Relaxed structures: TaFeRhZn

Films of TaFeRhZn with (110) faces were cut to different thicknesses. Each has the bulk's composition, and bare surfaces. The in-plane lattice was held at the bulk's, and all atoms relaxed.

The (110) surface of TaFeRhZn (F-43m), 4.2 Å film, spin-polarized, relaxed in r2SCAN (VASP):
8
Lattice="6.0204 0 0 0 4.257 0 0 0 15.1173" pbc="T T F"
Zn 5.995 2.129 6.319
Rh 1.454 0 6.534
Fe 4.588 0 6.477
Ta 3.014 2.129 6.596
Ta 0.004 0 8.522
Fe 1.578 2.129 8.64
Rh 4.464 2.129 8.583
Zn 2.985 0 8.798

The (110) surface of TaFeRhZn (F-43m), 4.2 Å film, spin-polarized, relaxed in PBEsol (VASP):
8
Lattice="5.989 0 0 0 4.2349 0 0 0 15.1173" pbc="T T F"
Zn 5.935 2.117 6.303
Rh 1.464 0 6.526
Ta 3.04 2.117 6.602
Fe 4.534 0 6.653
Ta 0.045 0 8.516
Fe 1.539 2.117 8.465
Rh 4.459 2.117 8.592
Zn 2.94 0 8.815

The (110) surface of TaFeRhZn (F-43m), 6.4 Å film, spin-polarized, relaxed in r2SCAN (VASP):
12
Lattice="6.0204 0 0 0 4.257 0 0 0 17.2346" pbc="T T F"
Zn 5.984 2.129 6.285
Rh 1.458 0 6.5
Fe 4.588 0 6.484
Ta 2.974 2.129 6.546
Ta 0.045 0 8.617
Zn 3.008 0 8.617
Fe 1.549 2.129 8.617
Rh 4.522 2.129 8.617
Rh 1.458 0 10.735
Ta 2.974 2.129 10.689
Fe 4.588 0 10.75
Zn 5.984 2.129 10.949

The (110) surface of TaFeRhZn (F-43m), 6.4 Å film, spin-polarized, relaxed in PBEsol (VASP) (doubtful):
12
Lattice="5.989 0 0 0 4.2349 0 0 0 17.2346" pbc="T T F"
Zn 5.949 2.117 6.283
Rh 1.469 0 6.54
Fe 4.535 0 6.58
Ta 2.977 2.117 6.586
Ta 0.043 0 8.617
Zn 2.989 0 8.617
Fe 1.524 2.117 8.617
Rh 4.513 2.117 8.617
Ta 2.977 2.117 10.649
Rh 1.469 0 10.694
Fe 4.535 0 10.654
Zn 5.949 2.117 10.952

The (110) surface of TaFeRhZn (F-43m), 8.5 Å film, spin-polarized, relaxed in r2SCAN (VASP):
16
Lattice="6.0204 0 0 0 4.257 0 0 0 19.352" pbc="T T F"
Zn 5.977 2.129 6.279
Rh 1.444 0 6.475
Fe 4.586 0 6.458
Ta 2.947 2.129 6.561
Ta 0.039 0 8.596
Zn 3.014 0 8.59
Fe 1.533 2.129 8.592
Rh 4.541 2.129 8.581
Rh 1.531 0 10.771
Fe 4.544 0 10.76
Zn 0.003 2.129 10.762
Ta 3.05 2.129 10.756
Ta 5.957 0 12.791
Fe 1.575 2.129 12.894
Rh 4.454 2.129 12.877
Zn 2.967 0 13.073

The (110) surface of TaFeRhZn (F-43m), 8.5 Å film, spin-polarized, relaxed in PBEsol (VASP):
16
Lattice="5.989 0 0 0 4.2349 0 0 0 19.352" pbc="T T F"
Zn 5.933 2.117 6.254
Rh 1.428 0 6.549
Fe 4.544 0 6.602
Ta 2.969 2.117 6.563
Ta 0.034 0 8.628
Zn 2.999 0 8.615
Fe 1.53 2.117 8.561
Rh 4.518 2.117 8.593
Zn 0.005 2.117 10.737
Ta 3.028 2.117 10.724
Rh 1.523 0 10.759
Fe 4.525 0 10.791
Ta 5.964 0 12.789
Fe 1.55 2.117 12.75
Rh 4.423 2.117 12.803
Zn 2.939 0 13.098

The (110) surface of TaFeRhZn (F-43m), 10.6 Å film, spin-polarized, relaxed in r2SCAN (VASP):
20
Lattice="6.0204 0 0 0 4.257 0 0 0 21.4693" pbc="T T F"
Zn 5.969 2.129 6.279
Fe 4.579 0 6.444
Rh 1.441 0 6.465
Ta 2.941 2.129 6.531
Ta 0.024 0 8.593
Zn 3.011 0 8.58
Fe 1.531 2.129 8.566
Rh 4.524 2.129 8.567
Rh 1.539 0 10.735
Fe 4.542 0 10.735
Zn 0.016 2.129 10.735
Ta 3.054 2.129 10.735
Ta 0.024 0 12.876
Zn 3.011 0 12.889
Fe 1.531 2.129 12.904
Rh 4.524 2.129 12.903
Ta 2.941 2.129 14.939
Rh 1.441 0 15.005
Fe 4.579 0 15.025
Zn 5.969 2.129 15.19

The (110) surface of TaFeRhZn (F-43m), 10.6 Å film, spin-polarized, relaxed in PBEsol (VASP):
20
Lattice="5.989 0 0 0 4.2349 0 0 0 21.4693" pbc="T T F"
Zn 5.932 2.117 6.277
Rh 1.433 0 6.542
Fe 4.536 0 6.579
Ta 2.959 2.117 6.568
Ta 0.021 0 8.614
Zn 2.997 0 8.608
Fe 1.524 2.117 8.585
Rh 4.502 2.117 8.601
Rh 1.527 0 10.735
Fe 4.514 0 10.735
Zn 0.017 2.117 10.735
Ta 3.029 2.117 10.735
Ta 0.021 0 12.856
Zn 2.997 0 12.862
Fe 1.524 2.117 12.884
Rh 4.502 2.117 12.868
Rh 1.433 0 14.927
Fe 4.536 0 14.89
Ta 2.959 2.117 14.901
Zn 5.932 2.117 15.192
